Relaxed structures: Ga3Al3N4As2

In Ga3Al3N4As2, every Al atom was replaced by B, In or Sb. Each began in the structure of Ga3Al3N4As2, and the atoms and the lattice relaxed within its symmetry.

Ga3Al3N4As2 (Cm), relaxed in PBE (VASP):
{"group": "Cm", "cell": {"a": 17.942, "b": 3.428, "c": 5.691, "beta": 90.42}, "sites": [["Al", "2a", 0.1135, 0, 0.0622], ["Al", "2a", 0.2782, 0.5, 0.9803], ["Al", "2a", 0.4414, 0, 0.0642], ["As", "2a", 0.1191, 0, 0.6387], ["As", "2a", 0.4398, 0, 0.6396], ["Ga", "2a", 0.0547, 0.5, 0.4576], ["Ga", "2a", 0.2374, 0, 0.4751], ["Ga", "2a", 0.3723, 0.5, 0.4656], ["N", "2a", 0.0552, 0.5, 0.1157], ["N", "2a", 0.228, 0, 0.1096], ["N", "2a", 0.2768, 0.5, 0.6248], ["N", "2a", 0.3837, 0.5, 0.1167]]}

Ga3In3N4As2 (Cm), relaxed in PBE (VASP):
{"group": "Cm", "cell": {"a": 19.174, "b": 3.656, "c": 5.995, "beta": 90.37}, "sites": [["As", "2a", 0.1207, 0, 0.622], ["As", "2a", 0.4387, 0, 0.6216], ["Ga", "2a", 0.0552, 0.5, 0.4727], ["Ga", "2a", 0.2377, 0, 0.4655], ["Ga", "2a", 0.3722, 0.5, 0.4689], ["In", "2a", 0.1134, 0, 0.0566], ["In", "2a", 0.2775, 0.5, 0.9762], ["In", "2a", 0.4418, 0, 0.057], ["N", "2a", 0.0547, 0.5, 0.1484], ["N", "2a", 0.2287, 0, 0.1313], ["N", "2a", 0.2772, 0.5, 0.5876], ["N", "2a", 0.3821, 0.5, 0.1421]]}

Ga3Sb3N4As2 (Cm), held on the lattice of Ga3Al3N4As2, relaxed in PBE (VASP):
{"group": "Cm", "cell": {"a": 17.938, "b": 3.43, "c": 5.69, "beta": 90.41}, "sites": [["As", "2a", 0.1119, 0, 0.6521], ["As", "2a", 0.4294, 0, 0.5618], ["Ga", "2a", 0.0509, 0.5, 0.4679], ["Ga", "2a", 0.2339, 0, 0.522], ["Ga", "2a", 0.3583, 0.5, 0.4042], ["N", "2a", 0.0571, 0.5, 0.1318], ["N", "2a", 0.2764, 0.5, 0.6252], ["N", "2a", 0.282, 0, 0.2269], ["N", "2a", 0.3744, 0.5, 0.0559], ["Sb", "2a", 0.1265, 0, 0.0979], ["Sb", "2a", 0.2593, 0.5, 0.9954], ["Sb", "2a", 0.44, 0, 0.0089]]}
